Relaxed structures: HfZrO4

A uniaxial stress strained HfZrO4 along [001]. Positive strain is tensile. The atoms and the rest of the lattice relaxed, so that the only stress is the imposed one.

HfZrO4 (I41/a), -1% uniaxial strain along [001], relaxed in PBE (VASP):
{"group": "I4_1/a", "origin": 2, "cell": {"a": 5.104, "c": 10.404}, "sites": [["Hf", "4b", 0, 0.25, 0.625], ["O", "16f", 0.248, 0.0011, 0.5265], ["Zr", "4a", 0, 0.25, 0.125]]}

HfZrO4 (I41/a), -0.5% uniaxial strain along [001], relaxed in PBE (VASP):
{"group": "I4_1/a", "origin": 2, "cell": {"a": 5.102, "c": 10.457}, "sites": [["Hf", "4b", 0, 0.25, 0.625], ["O", "16f", 0.2481, 0.0013, 0.5272], ["Zr", "4a", 0, 0.25, 0.125]]}

HfZrO4 (I41/a), +0.5% uniaxial strain along [001], relaxed in PBE (VASP):
{"group": "I4_1/a", "origin": 2, "cell": {"a": 5.097, "c": 10.562}, "sites": [["Hf", "4b", 0, 0.25, 0.625], ["O", "16f", 0.2483, 0.0017, 0.5286], ["Zr", "4a", 0, 0.25, 0.125]]}

HfZrO4 (I41/a), +1% uniaxial strain along [001], relaxed in PBE (VASP):
{"group": "I4_1/a", "origin": 2, "cell": {"a": 5.095, "c": 10.615}, "sites": [["Hf", "4b", 0, 0.25, 0.625], ["O", "16f", 0.2481, 0.4984, 0.7207], ["Zr", "4a", 0, 0.25, 0.125]]}

HfZrO4 (I41/a), +1% uniaxial strain along [001], other dimensions held, relaxed in PBE (VASP):
{"group": "I4_1/a", "origin": 2, "cell": {"a": 5.099, "c": 10.615}, "sites": [["Hf", "4b", 0, 0.25, 0.625], ["O", "16f", 0.2481, 0.4984, 0.7205], ["Zr", "4a", 0, 0.25, 0.125]]}
